Relaxed structures: K2Li3GaO4

Biaxial strain was applied to K2Li3GaO4 in the (001) plane. Positive strain is tensile. Indices refer to the conventional cell of the ordered crystal (P21/c). The atoms and the rest of the lattice relaxed, so that the only stress is the imposed one.

K2Li3GaO4 (P21/c), relaxed in PBE (VASP):
{"group": "P2_1/c", "cell": {"a": 5.593, "b": 8.909, "c": 11.045, "beta": 111.36}, "sites": [["Ga", "4e", 0.1015, 0.2105, 0.4368], ["K", "4e", 0.2811, 0.7271, 0.3906], ["K", "4e", 0.2921, 0.5074, 0.6379], ["Li", "4e", 0.0918, 0.0375, 0.7031], ["Li", "4e", 0.3724, 0.5097, 0.0701], ["Li", "4e", 0.3817, 0.2386, 0.2993], ["O", "4e", 0.2169, 0.11, 0.8847], ["O", "4e", 0.2332, 0.1888, 0.6194], ["O", "4e", 0.2538, 0.6779, 0.1418], ["O", "4e", 0.2573, 0.0504, 0.3765]]}

K2Li3GaO4 (P21/c), -1.6% biaxial strain in the (001) plane, relaxed in PBE (VASP):
{"group": "P2_1/c", "cell": {"a": 5.503, "b": 8.766, "c": 11.105, "beta": 110.6}, "sites": [["Ga", "4e", 0.1032, 0.212, 0.4363], ["K", "4e", 0.2786, 0.7254, 0.3912], ["K", "4e", 0.2924, 0.5077, 0.6379], ["Li", "4e", 0.0935, 0.0352, 0.7021], ["Li", "4e", 0.372, 0.509, 0.0701], ["Li", "4e", 0.3822, 0.2378, 0.2977], ["O", "4e", 0.2199, 0.1067, 0.8829], ["O", "4e", 0.2302, 0.1918, 0.6173], ["O", "4e", 0.2537, 0.6773, 0.1439], ["O", "4e", 0.2593, 0.0484, 0.377]]}

K2Li3GaO4 (P21/c), -0.8% biaxial strain in the (001) plane, relaxed in PBE (VASP):
{"group": "P2_1/c", "cell": {"a": 5.548, "b": 8.837, "c": 11.076, "beta": 110.97}, "sites": [["Ga", "4e", 0.1023, 0.2113, 0.4365], ["K", "4e", 0.2797, 0.7261, 0.391], ["K", "4e", 0.2923, 0.5075, 0.638], ["Li", "4e", 0.0927, 0.0363, 0.7025], ["Li", "4e", 0.3723, 0.5093, 0.0701], ["Li", "4e", 0.382, 0.2382, 0.2985], ["O", "4e", 0.2185, 0.1083, 0.8837], ["O", "4e", 0.2315, 0.1905, 0.6183], ["O", "4e", 0.2537, 0.6775, 0.143], ["O", "4e", 0.2584, 0.0494, 0.3768]]}

K2Li3GaO4 (P21/c), +0.8% biaxial strain in the (001) plane, relaxed in PBE (VASP):
{"group": "P2_1/c", "cell": {"a": 5.637, "b": 8.98, "c": 11.014, "beta": 111.72}, "sites": [["Ga", "4e", 0.1004, 0.2096, 0.4373], ["K", "4e", 0.2832, 0.7281, 0.3903], ["K", "4e", 0.2917, 0.5073, 0.638], ["Li", "4e", 0.0908, 0.0389, 0.7038], ["Li", "4e", 0.3724, 0.5101, 0.0701], ["Li", "4e", 0.3811, 0.2391, 0.3002], ["O", "4e", 0.2151, 0.1119, 0.8857], ["O", "4e", 0.235, 0.1868, 0.6207], ["O", "4e", 0.254, 0.6785, 0.1405], ["O", "4e", 0.256, 0.0513, 0.3762]]}

K2Li3GaO4 (P21/c), +1.6% biaxial strain in the (001) plane, relaxed in PBE (VASP):
{"group": "P2_1/c", "cell": {"a": 5.682, "b": 9.051, "c": 10.987, "beta": 112.14}, "sites": [["Ga", "4e", 0.0992, 0.2087, 0.4379], ["K", "4e", 0.2857, 0.7289, 0.3897], ["K", "4e", 0.2903, 0.5074, 0.6378], ["Li", "4e", 0.0895, 0.0405, 0.7045], ["Li", "4e", 0.3721, 0.5107, 0.0699], ["Li", "4e", 0.3801, 0.2395, 0.3012], ["O", "4e", 0.213, 0.1137, 0.8868], ["O", "4e", 0.237, 0.1848, 0.622], ["O", "4e", 0.2543, 0.0523, 0.3759], ["O", "4e", 0.2545, 0.6795, 0.1389]]}

K2Li3GaO4 (P21/c), +1.6% biaxial strain in the (001) plane, other dimensions held, relaxed in PBE (VASP):
{"group": "P2_1/c", "cell": {"a": 5.682, "b": 9.051, "c": 11.068, "beta": 111.67}, "sites": [["Ga", "4e", 0.0997, 0.2087, 0.4377], ["K", "4e", 0.2855, 0.7288, 0.3894], ["K", "4e", 0.2881, 0.5073, 0.6375], ["Li", "4e", 0.0893, 0.0407, 0.7037], ["Li", "4e", 0.372, 0.5109, 0.0699], ["Li", "4e", 0.3804, 0.2395, 0.3008], ["O", "4e", 0.2125, 0.1138, 0.8854], ["O", "4e", 0.2354, 0.1862, 0.6206], ["O", "4e", 0.2534, 0.6796, 0.1386], ["O", "4e", 0.255, 0.0517, 0.3765]]}
